Relaxed structures: TiAs

In TiAs, every As atom was replaced by P or Sb. Each began in the structure of TiAs, and the atoms and the lattice relaxed within its symmetry.

TiP (P63/mmc), relaxed in PBE (VASP):
{"group": "P6_3/mmc", "cell": {"a": 3.496, "c": 11.715}, "sites": [["P", "2a", 0, 0, 0], ["P", "2d", "1/3", "2/3", 0.75], ["Ti", "4f", "1/3", "2/3", 0.1164]]}

TiSb (P63/mmc), relaxed in PBE (VASP):
{"group": "P6_3/mmc", "cell": {"a": 3.973, "c": 12.773}, "sites": [["Sb", "2a", 0, 0, 0], ["Sb", "2d", "1/3", "2/3", 0.75], ["Ti", "4f", "1/3", "2/3", 0.1191]]}

TiP (P63/mmc), held on the lattice of TiAs, relaxed in PBE (VASP):
{"group": "P6_3/mmc", "cell": {"a": 3.651, "c": 12.097}, "sites": [["P", "2a", 0, 0, 0], ["P", "2d", "1/3", "2/3", 0.75], ["Ti", "4f", "1/3", "2/3", 0.1161]]}
